Relaxed structures: Ga2GeSe

In Ga2GeSe, a fraction x of the Ge atoms was replaced by Si. Every composition used one cell of 8 atoms with 2 of these sites, and the atoms and the lattice relaxed.

Ga2GeSe (I-42d), relaxed in r2SCAN (VASP):
{"group": "I-42d", "cell": {"a": 5.73, "c": 11.583}, "sites": [["Ga", "8d", 0.2284, 0.75, 0.125], ["Ge", "4a", 0, 0, 0], ["Se", "4b", 0, 0, 0.5]]}

Ga2GeSe (I-42d), relaxed in vdW-DF3-opt1 (Quantum ESPRESSO):
{"group": "I-42d", "cell": {"a": 5.718, "c": 11.559}, "sites": [["Ga", "8d", 0.2292, 0.75, 0.125], ["Ge", "4a", 0, 0, 0], ["Se", "4b", 0, 0, 0.5]]}

Ga2GeSe (I-42d), relaxed in r2SCAN+D3(BJ) (GPAW):
{"group": "I-42d", "cell": {"a": 5.706, "c": 11.537}, "sites": [["Ga", "8d", 0.2288, 0.75, 0.125], ["Ge", "4a", 0, 0, 0], ["Se", "4b", 0, 0, 0.5]]}

Ga2GeSe (I-42d), relaxed in M06-SX (VASP):
{"group": "I-42d", "cell": {"a": 5.712, "c": 11.571}, "sites": [["Ga", "8d", 0.2286, 0.75, 0.125], ["Ge", "4a", 0, 0, 0], ["Se", "4b", 0, 0, 0.5]]}

Ga4SiGeSe2 (I-4), relaxed in PBEsol (GPAW):
{"group": "I-4", "cell": {"a": 5.715, "c": 11.555}, "sites": [["Ga", "8g", 0.2283, 0.7478, 0.1257], ["Ge", "2a", 0, 0, 0], ["Se", "2b", 0, 0, 0.5], ["Se", "2d", 0, 0.5, 0.75], ["Si", "2c", 0, 0.5, 0.25]]}

Ga4SiGeSe2 (I-4), relaxed in vdW-DF3-opt1 (Quantum ESPRESSO):
{"group": "I-4", "cell": {"a": 5.693, "c": 11.514}, "sites": [["Ga", "8g", 0.227, 0.7477, 0.1257], ["Ge", "2a", 0, 0, 0], ["Se", "2b", 0, 0, 0.5], ["Se", "2d", 0, 0.5, 0.75], ["Si", "2c", 0, 0.5, 0.25]]}

Ga4SiGeSe2 (I-4), relaxed in r2SCAN+D3(BJ) (GPAW):
{"group": "I-4", "cell": {"a": 5.686, "c": 11.498}, "sites": [["Ga", "8g", 0.2268, 0.7479, 0.1256], ["Ge", "2a", 0, 0, 0], ["Se", "2b", 0, 0, 0.5], ["Se", "2d", 0, 0.5, 0.75], ["Si", "2c", 0, 0.5, 0.25]]}

Ga4SiGeSe2 (I-4), relaxed in HSE06 (VASP):
{"group": "I-4", "cell": {"a": 5.72, "c": 11.573}, "sites": [["Ga", "8g", 0.2264, 0.7472, 0.1259], ["Ge", "2a", 0, 0, 0], ["Se", "2b", 0, 0, 0.5], ["Se", "2d", 0, 0.5, 0.75], ["Si", "2c", 0, 0.5, 0.25]]}

Ga4SiGeSe2 (I-4), relaxed in M06-SX (VASP):
{"group": "I-4", "cell": {"a": 5.689, "c": 11.519}, "sites": [["Ga", "8g", 0.2254, 0.7468, 0.126], ["Ge", "2a", 0, 0, 0], ["Se", "2b", 0, 0, 0.5], ["Se", "2d", 0, 0.5, 0.75], ["Si", "2c", 0, 0.5, 0.25]]}

Ga2SiSe (I-42d), relaxed in PBEsol (GPAW):
{"group": "I-42d", "cell": {"a": 5.693, "c": 11.512}, "sites": [["Ga", "8d", 0.2261, 0.75, 0.125], ["Se", "4b", 0, 0, 0.5], ["Si", "4a", 0, 0, 0]]}

Ga2SiSe (I-42d), relaxed in r2SCAN+D3(BJ) (GPAW):
{"group": "I-42d", "cell": {"a": 5.667, "c": 11.461}, "sites": [["Ga", "8d", 0.2248, 0.75, 0.125], ["Se", "4b", 0, 0, 0.5], ["Si", "4a", 0, 0, 0]]}
